Relaxed structures: Hf2PtNiGe2

In Hf2PtNiGe2, a fraction x of the Ni atoms was replaced by Pd. Every composition used one cell of 12 atoms with 2 of these sites, and the atoms and the lattice relaxed.

Hf2PtNiGe2 (Cm), relaxed in HSE06 (VASP):
{"group": "Cm", "cell": {"a": 7.31, "b": 4.222, "c": 7.311, "beta": 109.46}, "sites": [["Ge", "2a", 0.2458, 0.5, 0.2376], ["Ge", "2a", 0.2533, 0, 0.76], ["Hf", "2a", 0.004, 0.5, 0.512], ["Hf", "2a", 0.4967, 0.5, 0.9899], ["Ni", "2a", 0.1255, 0.5, 0.8765], ["Pt", "2a", 0.1247, 0, 0.3739]]}

Hf2PtNiGe2 (Cm), relaxed in PBEsol (GPAW):
{"group": "Cm", "cell": {"a": 7.3, "b": 4.215, "c": 7.306, "beta": 109.45}, "sites": [["Ge", "2a", 0.2465, 0.5, 0.2394], ["Ge", "2a", 0.2544, 0, 0.7633], ["Hf", "2a", 0.0034, 0, 0.0101], ["Hf", "2a", 0.4959, 0, 0.4876], ["Ni", "2a", 0.3746, 0, 0.1236], ["Pt", "2a", 0.3753, 0.5, 0.6259]]}

Hf2PtNiGe2 (Cm), relaxed in r2SCAN (VASP):
{"group": "Cm", "cell": {"a": 7.319, "b": 4.226, "c": 7.324, "beta": 109.46}, "sites": [["Ge", "2a", 0.2465, 0.5, 0.2392], ["Ge", "2a", 0.2545, 0, 0.7636], ["Hf", "2a", 0.0034, 0, 0.01], ["Hf", "2a", 0.4959, 0, 0.4877], ["Ni", "2a", 0.3746, 0, 0.1236], ["Pt", "2a", 0.3752, 0.5, 0.6258]]}

Hf4Pt2NiPdGe4 (Cm), relaxed in PBEsol (GPAW):
{"group": "Cm", "cell": {"a": 14.124, "b": 4.257, "c": 7.392, "beta": 99.82}, "sites": [["Ge", "2a", 0.119, 0.5, 0.8732], ["Ge", "2a", 0.1239, 0, 0.3752], ["Ge", "2a", 0.3779, 0, 0.1186], ["Ge", "2a", 0.3786, 0.5, 0.6321], ["Hf", "2a", 0.2505, 0.5, 0.2489], ["Hf", "2a", 0.2561, 0, 0.753], ["Hf", "2a", 0.4953, 0.5, 0.9899], ["Hf", "2a", 0.4986, 0, 0.5089], ["Ni", "2a", 0.4381, 0, 0.8126], ["Pd", "2a", 0.4381, 0.5, 0.3131], ["Pt", "2a", 0.1856, 0, 0.0599], ["Pt", "2a", 0.1883, 0.5, 0.5646]]}

Hf4Pt2NiPdGe4 (Cm), relaxed in r2SCAN (VASP):
{"group": "Cm", "cell": {"a": 14.163, "b": 4.269, "c": 7.414, "beta": 99.8}, "sites": [["Ge", "2a", 0.1189, 0.5, 0.8731], ["Ge", "2a", 0.124, 0, 0.3753], ["Ge", "2a", 0.3779, 0, 0.1181], ["Ge", "2a", 0.3786, 0.5, 0.6325], ["Hf", "2a", 0.2505, 0.5, 0.2487], ["Hf", "2a", 0.2561, 0, 0.753], ["Hf", "2a", 0.4953, 0.5, 0.99], ["Hf", "2a", 0.4987, 0, 0.509], ["Ni", "2a", 0.4381, 0, 0.8125], ["Pd", "2a", 0.4381, 0.5, 0.3132], ["Pt", "2a", 0.1855, 0, 0.0598], ["Pt", "2a", 0.1883, 0.5, 0.5646]]}

Hf2PtPdGe2 (Cm), relaxed in HSE06 (VASP):
{"group": "Cm", "cell": {"a": 7.47, "b": 4.314, "c": 7.468, "beta": 109.46}, "sites": [["Ge", "2a", 0.2496, 0.5, 0.2489], ["Ge", "2a", 0.2504, 0, 0.7514], ["Hf", "2a", 0.0006, 0.5, 0.5017], ["Hf", "2a", 0.4994, 0.5, 0.9982], ["Pd", "2a", 0.1255, 0.5, 0.8764], ["Pt", "2a", 0.1245, 0, 0.3735]]}

Hf2PtPdGe2 (Cm), relaxed in PBEsol (GPAW):
{"group": "Cm", "cell": {"a": 7.459, "b": 4.307, "c": 7.458, "beta": 109.47}, "sites": [["Ge", "2a", 0.2494, 0.5, 0.2481], ["Ge", "2a", 0.2506, 0, 0.7518], ["Hf", "2a", 0.0006, 0, 0.0017], ["Hf", "2a", 0.4994, 0, 0.4983], ["Pd", "2a", 0.3746, 0, 0.1239], ["Pt", "2a", 0.3754, 0.5, 0.6262]]}

Hf2PtPdGe2 (started in Cm), relaxed in r2SCAN (VASP):
{"group": "R3m", "cell": {"a": 4.32, "c": 21.159}, "sites": [["Ge", "3a", 0, 0, 0.2505], ["Ge", "3a", 0, 0, 0.7494], ["Hf", "3a", 0, 0, 0.0005], ["Hf", "3a", 0, 0, 0.4994], ["Pd", "3a", 0, 0, 0.3745], ["Pt", "3a", 0, 0, 0.8754]]}
